Relaxed structures: Mo3IrCuAl3

Biaxial strain was applied to Mo3IrCuAl3 in the (0001) plane. Positive strain is tensile. Indices refer to the conventional cell of the ordered crystal (P3m1). The atoms and the rest of the lattice relaxed, so that the only stress is the imposed one.

Mo3IrCuAl3 (P3m1), -2% biaxial strain in the (0001) plane, relaxed in PBEsol (VASP):
{"group": "P3m1", "cell": {"a": 4.16, "c": 8.025}, "sites": [["Al", "1b", "1/3", "2/3", 0.1791], ["Al", "1b", "1/3", "2/3", 0.8149], ["Al", "1c", "2/3", "1/3", 0.3978], ["Cu", "1a", 0, 0, 0.2803], ["Ir", "1c", "2/3", "1/3", 0.7108], ["Mo", "1a", 0, 0, 0.6062], ["Mo", "1a", 0, 0, 0.9503], ["Mo", "1c", "2/3", "1/3", 0.0606]]}

Mo3IrCuAl3 (P3m1), -1% biaxial strain in the (0001) plane, relaxed in PBEsol (VASP):
{"group": "P3m1", "cell": {"a": 4.202, "c": 7.968}, "sites": [["Al", "1b", "1/3", "2/3", 0.1772], ["Al", "1b", "1/3", "2/3", 0.8141], ["Al", "1c", "2/3", "1/3", 0.3977], ["Cu", "1a", 0, 0, 0.2803], ["Ir", "1c", "2/3", "1/3", 0.7116], ["Mo", "1a", 0, 0, 0.6087], ["Mo", "1a", 0, 0, 0.9499], ["Mo", "1c", "2/3", "1/3", 0.0604]]}

Mo3IrCuAl3 (P3m1), +1% biaxial strain in the (0001) plane, relaxed in PBEsol (VASP):
{"group": "P3m1", "cell": {"a": 4.287, "c": 7.866}, "sites": [["Al", "1b", "1/3", "2/3", 0.1738], ["Al", "1b", "1/3", "2/3", 0.8115], ["Al", "1c", "2/3", "1/3", 0.3978], ["Cu", "1a", 0, 0, 0.2804], ["Ir", "1c", "2/3", "1/3", 0.7133], ["Mo", "1a", 0, 0, 0.6138], ["Mo", "1a", 0, 0, 0.9493], ["Mo", "1c", "2/3", "1/3", 0.06]]}

Mo3IrCuAl3 (P3m1), +2% biaxial strain in the (0001) plane, relaxed in PBEsol (VASP):
{"group": "P3m1", "cell": {"a": 4.329, "c": 7.82}, "sites": [["Al", "1b", "1/3", "2/3", 0.1723], ["Al", "1b", "1/3", "2/3", 0.8099], ["Al", "1c", "2/3", "1/3", 0.3979], ["Cu", "1a", 0, 0, 0.2805], ["Ir", "1c", "2/3", "1/3", 0.7142], ["Mo", "1a", 0, 0, 0.6164], ["Mo", "1a", 0, 0, 0.949], ["Mo", "1c", "2/3", "1/3", 0.0599]]}

Mo3IrCuAl3 (P3m1), +2% biaxial strain in the (0001) plane, other dimensions held, relaxed in PBEsol (VASP):
{"group": "P3m1", "cell": {"a": 4.329, "c": 7.915}, "sites": [["Al", "1b", "1/3", "2/3", 0.1706], ["Al", "1b", "1/3", "2/3", 0.8105], ["Al", "1c", "2/3", "1/3", 0.398], ["Cu", "1a", 0, 0, 0.2807], ["Ir", "1c", "2/3", "1/3", 0.714], ["Mo", "1a", 0, 0, 0.6173], ["Mo", "1a", 0, 0, 0.9498], ["Mo", "1c", "2/3", "1/3", 0.0591]]}
